Relaxed structures: Au2Cu

Films of Au2Cu with (0001) faces were cut to different thicknesses. Each has the bulk's composition, and bare surfaces. Indices refer to the conventional cell of the ordered crystal (P-3m1). On the cubic axes of the simpler crystal in which Cu and Au aren't told apart, (0001) is of the type {111}. The in-plane lattice was held at the bulk's, and all atoms relaxed.

Au2Cu (P-3m1), relaxed in PBEsol (GPAW) (doubtful):
{"group": "P-3m1", "cell": {"a": 2.846, "c": 6.676}, "sites": [["Au", "2d", "1/3", "2/3", 0.8145], ["Cu", "1b", 0, 0, 0.5]]}

The (0001) surface of Au2Cu (P-3m1), 6.6 Å film, relaxed in PBEsol (GPAW):
3
Lattice="2.846 0 0 -1.423 2.4647 0 0 0 17.1752" pbc="T T F"
Au 0 1.643 6.496
Cu 0 0 8.588
Au 1.423 0.822 10.68

The (0001) surface of Au2Cu (P-3m1), 13.3 Å film, relaxed in PBEsol (GPAW):
6
Lattice="2.846 0 0 -1.423 2.4647 0 0 0 23.8069" pbc="T T F"
Au 0 1.643 6.488
Cu 0 0 8.574
Au 1.423 0.822 10.664
Au 0 1.643 13.143
Cu 0 0 15.233
Au 1.423 0.822 17.319

The (0001) surface of Au2Cu (P-3m1), 19.9 Å film, relaxed in PBEsol (GPAW):
9
Lattice="2.846 0 0 -1.423 2.4647 0 0 0 30.4386" pbc="T T F"
Au 0 1.643 6.446
Cu 0 0 8.539
Au 1.423 0.822 10.632
Au 0 1.643 13.117
Cu 0 0 15.219
Au 1.423 0.822 17.321
Au 0 1.643 19.806
Cu 0 0 21.9
Au 1.423 0.822 23.992
